Relaxed structures: ZrTe

One point defect at a time was put into ZrTe: Zr vacancy; Te-on-Zr antisite; Te interstitial. The perfect cell has 36 atoms. Its lattice was held, and the atoms relaxed.

A neutral Zr vacancy in ZrTe (P-6m2), 36-atom cell, relaxed in PBEsol (VASP):
{"group": "R3m", "cell": {"a": 11.214, "c": 23.138}, "sites": [["Te", "9b", 0.2173, 0.1087, 0.1942], ["Te", "9b", 0.2173, 0.1087, 0.0285], ["Te", "9b", 0.2202, 0.1101, 0.8616], ["Te", "9b", 0.221, 0.4421, 0.1938], ["Te", "9b", 0.2216, 0.4431, 0.0291], ["Te", "9b", 0.2216, 0.1108, 0.6927], ["Zr", "3a", 0, 0, 0.2779], ["Zr", "3a", 0, 0, 0.445], ["Zr", "3a", 0, 0, 0.6098], ["Zr", "3a", 0, 0, 0.777], ["Zr", "3a", 0, 0, 0.9456], ["Zr", "18c", 0.0006, 0.3308, 0.9445], ["Zr", "18c", 0.0054, 0.338, 0.4444]]}

A neutral Te-on-Zr antisite in ZrTe (P-6m2), 36-atom cell, relaxed in PBEsol (VASP):
36
Lattice="5.607 -3.2372 7.7127 0 -6.4744 -7.7127 5.607 3.2372 -7.7127" pbc="T T T"
Te 5.514 -3.2 -13.467
Te 5.576 -3.226 -9.633
Zr 5.511 -5.452 -7.707
Zr 9.276 -5.388 -7.72
Zr 7.461 -2.152 -7.732
Zr 3.705 -2.103 -7.708
Zr 5.54 1.076 -7.708
Te 2.343 -5.672 -7.577
Te 7.455 -6.443 -5.776
Te 1.788 -3.179 -5.754
Te 5.594 -3.231 -5.827
Te 9.319 -3.225 -5.8
Te 3.703 0.018 -5.771
Te 7.461 0.004 -5.827
Te 3.954 -6.602 -5.481
Zr 1.846 -5.385 -3.874
Zr 3.718 -2.209 -3.914
Zr 7.438 -2.139 -3.874
Zr 5.639 1.118 -3.914
Zr 9.284 -5.366 -3.835
Zr 5.685 -5.296 -3.791
Te 3.83 -0.056 -2.173
Te 3.726 -6.47 -1.923
Te 7.448 -6.468 -1.921
Te 1.842 -3.22 -1.92
Te 5.576 -3.183 -1.901
Te 9.289 -3.208 -1.923
Te 7.412 -0.004 -1.901
Zr 5.564 -5.343 -0.008
Zr 3.737 -2.05 0.006
Zr 7.436 -2.137 0.033
Te 5.567 -3.239 1.936
Zr 5.549 -5.361 3.878
Zr 3.688 -2.28 3.921
Zr 7.423 -2.13 3.857
Te 5.585 -3.22 5.791

A neutral Te interstitial in ZrTe (P-6m2), 36-atom cell, relaxed in PBEsol (VASP):
{"group": "R3m", "cell": {"a": 11.214, "c": 23.138}, "sites": [["Te", "3a", 0, 0, 0.8867], ["Te", "9b", 0.0937, 0.5469, 0.4703], ["Te", "9b", 0.0991, 0.5496, 0.6404], ["Te", "9b", 0.1051, 0.2101, 0.4699], ["Te", "9b", 0.1062, 0.2124, 0.6466], ["Te", "9b", 0.1091, 0.5545, 0.9731], ["Te", "9b", 0.1093, 0.5546, 0.806], ["Zr", "9b", 0.1993, 0.3987, 0.5574], ["Zr", "9b", 0.2153, 0.1076, 0.0543], ["Zr", "9b", 0.2174, 0.1087, 0.5577], ["Zr", "9b", 0.2178, 0.1089, 0.2231], ["Zr", "9b", 0.2198, 0.1099, 0.3886], ["Zr", "9b", 0.2199, 0.4399, 0.3938]]}
